HfTi2C2 (P3m1)

The starting structure is that of Ti3C2 (P6_3/mmc), with 1/3 of the Ti replaced by Hf in one ordered arrangement.

Method
Structure relaxed by r2SCAN in the program VASP. Also run on that structure: the hybrid HSE06 (VASP). Relaxed separately: PBEsol (VASP) and the machine-learned potential PET-OMat-S.

Computing times, on virtual CPUs of a shared Intel Xeon server
Method | k-points | One run
r2SCAN (VASP) | 12×12×2 | not given
r2SCAN (GPAW) | 12×12×2 | 3.2 min on 8 CPUs
PBEsol (VASP) | 12×12×2 | not given
MN15-L (VASP) | 12×12×2 | not given
LAK (VASP) | 12×12×2 | not given
HSE06 (VASP) | 12×12×2 | not given
PET-OMat-S | n/a | under 1 s on 1 CPU
One run is the wall time to compute the 10-atom cell from scratch, at fixed geometry with those k-points, plus any analysis of its bands, orbitals and charges, which differs between methods. HSE06 (VASP) takes its exact exchange from every second k-point along each axis.

A machine-learned potential finds that this structure, once disturbed, distorts and gains at least 56 meV per atom. The formation energy's elemental references include diamond-cubic C. HSE06 tends to make a metal's bands too wide and its moments too large, so a GGA is often nearer to measurement. The density of states is a broadened average over interpolated bands, and can be 20% or more from the value at the Fermi level itself. The k-mesh alone can make changes of about 3% in the density of states, so its trend here is hardly resolved.

Structure
The crystal is trigonal (P3m1). Its primitive cell in extended XYZ format, in Å:
10
Lattice="3.1475 0 0 -1.5737 2.7258 0 0 0 15.5415" pbc="T T T"
C 0 0 14.202
C 1.574 0.909 6.442
C 0 0 9.271
C 1.574 0.909 1.242
Ti 1.574 0.909 13.175
Ti 0 0 2.272
Ti 1.574 0.909 10.302
Ti 0 1.817 15.496
Hf 0 0 5.238
Hf 0 1.817 7.838

Stability
At 0 K, PET-OMat-S finds it unstable, with imaginary vibration at the zone centre (down to 37i cm⁻¹).

Properties
Property | Method and value
Formation energy (eV/atom) | r2SCAN gives −0.846, PBEsol gives −0.749, PET-OMat-S gives −0.722
Volume per atom (Å³) | r2SCAN gives 13.33, PBEsol gives 13.04, PET-OMat-S gives 13.43
Density of states at E_F (states/eV per atom) | r2SCAN gives 0.35, HSE06 gives 0.22, PBEsol gives 0.37

It has no band gap in r2SCAN, and the states at the Fermi level are mainly Ti d. It has none in HSE06 either.